Pb6SnSe7 (R-3m)

Pb6SnSe7 was derived from Pb6SnTe7 (R-3m; itself made from PbTe by substitution) by replacing Te by Se.

Structure relaxed by HSE06 in our DFT code. Relaxed separately: r2SCAN (our DFT code) and the machine-learned potential PET-MAD-S 1.6.

Computing times, on virtual CPUs of a shared AMD EPYC server
Method | k-points | One run
HSE06 (our DFT code) | 7×7×7 | 70 s on 16 CPUs
r2SCAN (our DFT code) | 7×7×7 | 1.7 min on 2 CPUs
r2SCAN+rVV10 (our DFT code) | 7×7×7 | 1.7 min on 2 CPUs
HISS (our DFT code) | 4×4×4 | 1.8 min on 6 CPUs
PET-MAD-S 1.6 | n/a | under 1 s on 1 CPU
One run is the wall time to compute the 14-atom cell from scratch, at fixed geometry with those k-points, plus any analysis of its bands, orbitals and charges, which differs between methods.

Spin-orbit coupling is left out of the properties listed below, though the crystal holds Pb.

data_Pb6SnSe7
_symmetry_space_group_name_H-M 'R-3m'
_symmetry_Int_Tables_number 166
_cell_length_a 4.348
_cell_length_b 4.348
_cell_length_c 74.576
_cell_angle_alpha 90
_cell_angle_beta 90
_cell_angle_gamma 120
loop_
_atom_site_label
_atom_site_fract_x
_atom_site_fract_y
_atom_site_fract_z
Sn1 0 0 0.5
Se1 0 0 0
Se2 0 0 0.2854
Se3 0 0 0.4293
Se4 0 0 0.144
Pb1 0 0 0.3573
Pb2 0 0 0.0719
Pb3 0 0 0.2135

Band gap (eV): HSE06 gives 0.59, r2SCAN gives 0.47
Formation energy (eV/atom): HSE06 gives −0.576, r2SCAN gives −0.642, PET-MAD-S 1.6 gives −0.647
Volume per atom (Å³): HSE06 gives 29.07, r2SCAN gives 29.16, PET-MAD-S 1.6 gives 29.32
Bulk modulus (GPa): PET-MAD-S 1.6 gives 47
Shear modulus (GPa): PET-MAD-S 1.6 gives 22

SOGGA11 typically makes a semiconductor's gap 1.0 eV too narrow. SOGGA11 in the program VASP disagrees on the band gap, giving 0.00 eV. PBEsol in our DFT code disagrees on the band gap, giving 0.00 eV.

The measured band gap is 0.025 eV at 4 K (Krizman et al., 2018; on samples of about this composition whose sites are disordered), while HSE06 gives 0.59 eV.

The polar vibrations of monochalcogenides of Ge, Sn or Pb are sensitive to the pseudopotential, the basis and, with a narrow gap or none, the k-mesh. Under one functional, two programs can differ on them by tens of cm⁻¹, and even on whether the cell is stable, so a difference between methods needn't come from the functional. At 0 K, PBEsol in our DFT code finds no imaginary vibration at the zone centre, though r2SCAN finds a vibration that is very soft or unstable.